Relaxed structures: Ga2Al4N3P3

In Ga2Al4N3P3, one Ga atom in 8 (4-fold site) was replaced by In or Sn. All runs used one cell of 48 atoms, in which the atoms and the lattice relaxed.

Ga2Al4N3P3 (P3m1), relaxed in vdW-DF3-opt1 (Quantum ESPRESSO):
{"group": "P3m1", "cell": {"a": 3.506, "c": 17.22}, "sites": [["Al", "1b", "1/3", "2/3", 0.514], ["Al", "1b", "1/3", "2/3", 0.7892], ["Al", "1c", "2/3", "1/3", 0.6508], ["Al", "1c", "2/3", "1/3", 0.9852], ["Ga", "1b", "1/3", "2/3", 0.1784], ["Ga", "1c", "2/3", "1/3", 0.3723], ["N", "1b", "1/3", "2/3", 0.4038], ["N", "1b", "1/3", "2/3", 0.6787], ["N", "1c", "2/3", "1/3", 0.5417], ["P", "1b", "1/3", "2/3", 0.0431], ["P", "1c", "2/3", "1/3", 0.2347], ["P", "1c", "2/3", "1/3", 0.8482]]}

Ga2Al4N3P3 (P3m1), relaxed in r2SCANh+SOC (our DFT code):
{"group": "P3m1", "cell": {"a": 3.498, "c": 17.056}, "sites": [["Al", "1b", "1/3", "2/3", 0.6504], ["Al", "1b", "1/3", "2/3", 0.9856], ["Al", "1c", "2/3", "1/3", 0.514], ["Al", "1c", "2/3", "1/3", 0.7891], ["Ga", "1b", "1/3", "2/3", 0.3723], ["Ga", "1c", "2/3", "1/3", 0.1792], ["N", "1b", "1/3", "2/3", 0.5418], ["N", "1c", "2/3", "1/3", 0.4045], ["N", "1c", "2/3", "1/3", 0.6784], ["P", "1b", "1/3", "2/3", 0.2347], ["P", "1b", "1/3", "2/3", 0.8474], ["P", "1c", "2/3", "1/3", 0.0424]]}

In substituting for Ga (4-fold site) in Ga2Al4N3P3 (P3m1), 1 in 8, relaxed in r2SCAN (our DFT code):
{"group": "P3m1", "cell": {"a": 7.019, "c": 17.212}, "sites": [["Al", "1a", 0, 0, 0.2106], ["Al", "1a", 0, 0, 0.4845], ["Al", "1b", "1/3", "2/3", 0.0135], ["Al", "1b", "1/3", "2/3", 0.3501], ["Al", "3d", 0.0007, 0.5004, 0.4846], ["Al", "3d", 0.0023, 0.5012, 0.2126], ["Al", "3d", 0.3326, 0.1663, 0.3492], ["Al", "3d", 0.3477, 0.1739, 0.0182], ["Ga", "1b", "1/3", "2/3", 0.6258], ["Ga", "3d", 0.3331, 0.1665, 0.6243], ["Ga", "3d", 0.5016, 0.0033, 0.8182], ["In", "1a", 0, 0, 0.8351], ["N", "1a", 0, 0, 0.3208], ["N", "1a", 0, 0, 0.5934], ["N", "1b", "1/3", "2/3", 0.4579], ["N", "3d", 0.0005, 0.5002, 0.5937], ["N", "3d", 0.0019, 0.501, 0.3222], ["N", "3d", 0.333, 0.1665, 0.4573], ["P", "1a", 0, 0, 0.9767], ["P", "1b", "1/3", "2/3", 0.1517], ["P", "1b", "1/3", "2/3", 0.7646], ["P", "3d", 0.0002, 0.5001, 0.9554], ["P", "3d", 0.3365, 0.1682, 0.1549], ["P", "3d", 0.3371, 0.1685, 0.7612]]}

In substituting for Ga (4-fold site) in Ga2Al4N3P3 (P3m1), 1 in 8, relaxed in PBEsol (our DFT code):
{"group": "P3m1", "cell": {"a": 6.994, "c": 17.237}, "sites": [["Al", "1a", 0, 0, 0.2111], ["Al", "1a", 0, 0, 0.4838], ["Al", "1b", "1/3", "2/3", 0.0139], ["Al", "1b", "1/3", "2/3", 0.3503], ["Al", "3d", 0.0005, 0.5002, 0.484], ["Al", "3d", 0.0028, 0.5014, 0.2136], ["Al", "3d", 0.3325, 0.1663, 0.349], ["Al", "3d", 0.3516, 0.1758, 0.0187], ["Ga", "1b", "1/3", "2/3", 0.6247], ["Ga", "3d", 0.3328, 0.1664, 0.6232], ["Ga", "3d", 0.5019, 0.0038, 0.8177], ["In", "1a", 0, 0, 0.8379], ["N", "1a", 0, 0, 0.3216], ["N", "1a", 0, 0, 0.5931], ["N", "1b", "1/3", "2/3", 0.4584], ["N", "3d", 0.0002, 0.5001, 0.5936], ["N", "3d", 0.0022, 0.5011, 0.3234], ["N", "3d", 0.3331, 0.1665, 0.4576], ["P", "1a", 0, 0, 0.9791], ["P", "1b", "1/3", "2/3", 0.1515], ["P", "1b", "1/3", "2/3", 0.7634], ["P", "3d", 0.001, 0.5005, 0.954], ["P", "3d", 0.3338, 0.1669, 0.7605], ["P", "3d", 0.3371, 0.1686, 0.1551]]}

In substituting for Ga (4-fold site) in Ga2Al4N3P3 (P3m1), 1 in 8, relaxed in vdW-DF3-opt1 (Quantum ESPRESSO):
{"group": "P3m1", "cell": {"a": 7.026, "c": 17.319}, "sites": [["Al", "1a", 0, 0, 0.21], ["Al", "1a", 0, 0, 0.4847], ["Al", "1b", "1/3", "2/3", 0.0134], ["Al", "1b", "1/3", "2/3", 0.3499], ["Al", "3d", 0.0006, 0.5003, 0.4849], ["Al", "3d", 0.0025, 0.5013, 0.2124], ["Al", "3d", 0.3326, 0.1663, 0.3488], ["Al", "3d", 0.3499, 0.175, 0.018], ["Ga", "1b", "1/3", "2/3", 0.6265], ["Ga", "3d", 0.3329, 0.1664, 0.6249], ["Ga", "3d", 0.5018, 0.0037, 0.8181], ["In", "1a", 0, 0, 0.8368], ["N", "1a", 0, 0, 0.3205], ["N", "1a", 0, 0, 0.5941], ["N", "1b", "1/3", "2/3", 0.4582], ["N", "3d", 0.0003, 0.5001, 0.5945], ["N", "3d", 0.002, 0.501, 0.3221], ["N", "3d", 0.333, 0.1665, 0.4574], ["P", "1a", 0, 0, 0.9777], ["P", "1b", "1/3", "2/3", 0.1509], ["P", "1b", "1/3", "2/3", 0.7646], ["P", "3d", 0.0007, 0.5004, 0.9542], ["P", "3d", 0.3352, 0.1676, 0.7614], ["P", "3d", 0.3369, 0.1684, 0.1542]]}

In substituting for Ga (4-fold site) in Ga2Al4N3P3 (P3m1), 1 in 8, relaxed in r2SCAN+D3(BJ) (our DFT code):
{"group": "P3m1", "cell": {"a": 6.986, "c": 17.157}, "sites": [["Al", "1a", 0, 0, 0.2106], ["Al", "1a", 0, 0, 0.4844], ["Al", "1b", "1/3", "2/3", 0.0136], ["Al", "1b", "1/3", "2/3", 0.3501], ["Al", "3d", 0.0006, 0.5003, 0.4845], ["Al", "3d", 0.0025, 0.5012, 0.2127], ["Al", "3d", 0.3326, 0.1663, 0.3491], ["Al", "3d", 0.3486, 0.1743, 0.0183], ["Ga", "1b", "1/3", "2/3", 0.6258], ["Ga", "3d", 0.333, 0.1665, 0.6242], ["Ga", "3d", 0.5017, 0.0034, 0.8182], ["In", "1a", 0, 0, 0.8358], ["N", "1a", 0, 0, 0.3209], ["N", "1a", 0, 0, 0.5934], ["N", "1b", "1/3", "2/3", 0.458], ["N", "3d", 0.0004, 0.5002, 0.5938], ["N", "3d", 0.002, 0.501, 0.3224], ["N", "3d", 0.333, 0.1665, 0.4573], ["P", "1a", 0, 0, 0.9773], ["P", "1b", "1/3", "2/3", 0.1514], ["P", "1b", "1/3", "2/3", 0.7644], ["P", "3d", 0.0004, 0.5002, 0.955], ["P", "3d", 0.3365, 0.1682, 0.761], ["P", "3d", 0.3366, 0.1683, 0.1548]]}

In substituting for Ga (4-fold site) in Ga2Al4N3P3 (P3m1), 1 in 8, relaxed in r2SCANh+SOC (our DFT code):
{"group": "P3m1", "cell": {"a": 7.007, "c": 17.171}, "sites": [["Al", "1a", 0, 0, 0.2108], ["Al", "1a", 0, 0, 0.4845], ["Al", "1b", "1/3", "2/3", 0.0135], ["Al", "1b", "1/3", "2/3", 0.3502], ["Al", "3d", 0.0007, 0.5004, 0.4846], ["Al", "3d", 0.0022, 0.5011, 0.2127], ["Al", "3d", 0.3326, 0.1663, 0.3493], ["Al", "3d", 0.3473, 0.1737, 0.0181], ["Ga", "1b", "1/3", "2/3", 0.6256], ["Ga", "3d", 0.333, 0.1665, 0.6242], ["Ga", "3d", 0.5016, 0.0031, 0.8181], ["In", "1a", 0, 0, 0.8346], ["N", "1a", 0, 0, 0.321], ["N", "1a", 0, 0, 0.5934], ["N", "1b", "1/3", "2/3", 0.458], ["N", "3d", 0.0005, 0.5002, 0.5937], ["N", "3d", 0.0019, 0.5009, 0.3224], ["N", "3d", 0.333, 0.1665, 0.4574], ["P", "1a", 0, 0, 0.9762], ["P", "1b", "1/3", "2/3", 0.1519], ["P", "1b", "1/3", "2/3", 0.7644], ["P", "3d", 0.0002, 0.5001, 0.9554], ["P", "3d", 0.3364, 0.1682, 0.155], ["P", "3d", 0.3373, 0.1686, 0.7611]]}

Sn substituting for Ga (4-fold site) in Ga2Al4N3P3 (P3m1), 1 in 8, relaxed in r2SCAN (our DFT code):
{"group": "P3m1", "cell": {"a": 7.029, "c": 17.22}, "sites": [["Al", "1a", 0, 0, 0.2125], ["Al", "1a", 0, 0, 0.4835], ["Al", "1b", "1/3", "2/3", 0.0165], ["Al", "1b", "1/3", "2/3", 0.3498], ["Al", "3d", 0.0007, 0.5004, 0.2137], ["Al", "3d", 0.0012, 0.5006, 0.4835], ["Al", "3d", 0.3328, 0.1664, 0.3494], ["Al", "3d", 0.3458, 0.1729, 0.0189], ["Ga", "1b", "1/3", "2/3", 0.623], ["Ga", "3d", 0.0024, 0.5012, 0.8211], ["Ga", "3d", 0.3337, 0.1668, 0.6204], ["N", "1a", 0, 0, 0.3224], ["N", "1a", 0, 0, 0.5932], ["N", "1b", "1/3", "2/3", 0.4579], ["N", "3d", 0.0007, 0.5003, 0.5931], ["N", "3d", 0.001, 0.5005, 0.3233], ["N", "3d", 0.3328, 0.1664, 0.4579], ["P", "1a", 0, 0, 0.9725], ["P", "1b", "1/3", "2/3", 0.1539], ["P", "1b", "1/3", "2/3", 0.7635], ["P", "3d", 0.0013, 0.5006, 0.9573], ["P", "3d", 0.335, 0.1675, 0.1554], ["P", "3d", 0.3465, 0.1733, 0.7608], ["Sn", "1a", 0, 0, 0.8271]]}

Sn substituting for Ga (4-fold site) in Ga2Al4N3P3 (P3m1), 1 in 8, relaxed in PBEsol (our DFT code):
{"group": "P3m1", "cell": {"a": 7.014, "c": 17.209}, "sites": [["Al", "1a", 0, 0, 0.2132], ["Al", "1a", 0, 0, 0.4829], ["Al", "1b", "1/3", "2/3", 0.017], ["Al", "1b", "1/3", "2/3", 0.3498], ["Al", "3d", 0.0004, 0.5002, 0.2146], ["Al", "3d", 0.0009, 0.5005, 0.483], ["Al", "3d", 0.3328, 0.1664, 0.3494], ["Al", "3d", 0.3485, 0.1743, 0.0189], ["Ga", "1b", "1/3", "2/3", 0.6222], ["Ga", "3d", 0.0028, 0.5014, 0.8205], ["Ga", "3d", 0.3333, 0.1666, 0.6198], ["N", "1a", 0, 0, 0.3235], ["N", "1a", 0, 0, 0.5932], ["N", "1b", "1/3", "2/3", 0.4585], ["N", "3d", 0.0004, 0.5002, 0.5932], ["N", "3d", 0.0009, 0.5004, 0.3245], ["N", "3d", 0.3329, 0.1665, 0.4584], ["P", "1a", 0, 0, 0.9734], ["P", "1b", "1/3", "2/3", 0.1542], ["P", "1b", "1/3", "2/3", 0.7623], ["P", "3d", 0.0025, 0.5012, 0.9562], ["P", "3d", 0.3351, 0.1676, 0.1553], ["P", "3d", 0.3459, 0.1729, 0.7602], ["Sn", "1a", 0, 0, 0.8282]]}

Sn substituting for Ga (4-fold site) in Ga2Al4N3P3 (P3m1), 1 in 8, relaxed in vdW-DF3-opt1 (Quantum ESPRESSO):
{"group": "P3m1", "cell": {"a": 7.039, "c": 17.322}, "sites": [["Al", "1a", 0, 0, 0.2119], ["Al", "1a", 0, 0, 0.4839], ["Al", "1b", "1/3", "2/3", 0.0164], ["Al", "1b", "1/3", "2/3", 0.3495], ["Al", "3d", 0.0007, 0.5003, 0.2133], ["Al", "3d", 0.001, 0.5005, 0.4839], ["Al", "3d", 0.3329, 0.1664, 0.3491], ["Al", "3d", 0.3475, 0.1738, 0.0185], ["Ga", "1b", "1/3", "2/3", 0.624], ["Ga", "3d", 0.0025, 0.5013, 0.8211], ["Ga", "3d", 0.3333, 0.1667, 0.6215], ["N", "1a", 0, 0, 0.322], ["N", "1a", 0, 0, 0.594], ["N", "1b", "1/3", "2/3", 0.4581], ["N", "3d", 0.0005, 0.5003, 0.594], ["N", "3d", 0.0009, 0.5005, 0.3229], ["N", "3d", 0.3329, 0.1665, 0.458], ["P", "1a", 0, 0, 0.9729], ["P", "1b", "1/3", "2/3", 0.1531], ["P", "1b", "1/3", "2/3", 0.7635], ["P", "3d", 0.0019, 0.501, 0.9563], ["P", "3d", 0.3352, 0.1676, 0.1545], ["P", "3d", 0.3462, 0.1731, 0.761], ["Sn", "1a", 0, 0, 0.8282]]}

Sn substituting for Ga (4-fold site) in Ga2Al4N3P3 (P3m1), 1 in 8, relaxed in r2SCAN+D3(BJ) (our DFT code):
{"group": "P3m1", "cell": {"a": 6.996, "c": 17.158}, "sites": [["Al", "1a", 0, 0, 0.2127], ["Al", "1a", 0, 0, 0.4833], ["Al", "1b", "1/3", "2/3", 0.0165], ["Al", "1b", "1/3", "2/3", 0.3498], ["Al", "3d", 0.0008, 0.5004, 0.214], ["Al", "3d", 0.0011, 0.5006, 0.4833], ["Al", "3d", 0.3328, 0.1664, 0.3494], ["Al", "3d", 0.3467, 0.1734, 0.019], ["Ga", "1b", "1/3", "2/3", 0.6229], ["Ga", "3d", 0.0024, 0.5012, 0.8209], ["Ga", "3d", 0.3335, 0.1668, 0.6203], ["N", "1a", 0, 0, 0.3227], ["N", "1a", 0, 0, 0.5932], ["N", "1b", "1/3", "2/3", 0.4581], ["N", "3d", 0.0006, 0.5003, 0.5931], ["N", "3d", 0.0011, 0.5005, 0.3236], ["N", "3d", 0.3329, 0.1664, 0.458], ["P", "1a", 0, 0, 0.973], ["P", "1b", "1/3", "2/3", 0.1538], ["P", "1b", "1/3", "2/3", 0.7631], ["P", "3d", 0.0014, 0.5007, 0.9569], ["P", "3d", 0.3351, 0.1675, 0.1553], ["P", "3d", 0.3459, 0.173, 0.7605], ["Sn", "1a", 0, 0, 0.8278]]}

Sn substituting for Ga (4-fold site) in Ga2Al4N3P3 (P3m1), 1 in 8, relaxed in HSE06 (our DFT code):
{"group": "P3m1", "cell": {"a": 7.02, "c": 17.207}, "sites": [["Al", "1a", 0, 0, 0.2134], ["Al", "1a", 0, 0, 0.4829], ["Al", "1b", "1/3", "2/3", 0.0174], ["Al", "1b", "1/3", "2/3", 0.3498], ["Al", "3d", 0.0004, 0.5002, 0.2146], ["Al", "3d", 0.0011, 0.5006, 0.4828], ["Al", "3d", 0.3328, 0.1664, 0.3495], ["Al", "3d", 0.3457, 0.1728, 0.0194], ["Ga", "1b", "1/3", "2/3", 0.6218], ["Ga", "3d", 0.003, 0.5015, 0.8212], ["Ga", "3d", 0.3339, 0.1669, 0.6194], ["N", "1a", 0, 0, 0.3231], ["N", "1a", 0, 0, 0.5928], ["N", "1b", "1/3", "2/3", 0.4578], ["N", "3d", 0.0006, 0.5003, 0.5924], ["N", "3d", 0.001, 0.5005, 0.324], ["N", "3d", 0.3328, 0.1664, 0.4578], ["P", "1a", 0, 0, 0.972], ["P", "1b", "1/3", "2/3", 0.1548], ["P", "1b", "1/3", "2/3", 0.7624], ["P", "3d", 0.0017, 0.5009, 0.9577], ["P", "3d", 0.3349, 0.1674, 0.1559], ["P", "3d", 0.3464, 0.1732, 0.7603], ["Sn", "1a", 0, 0, 0.8266]]}
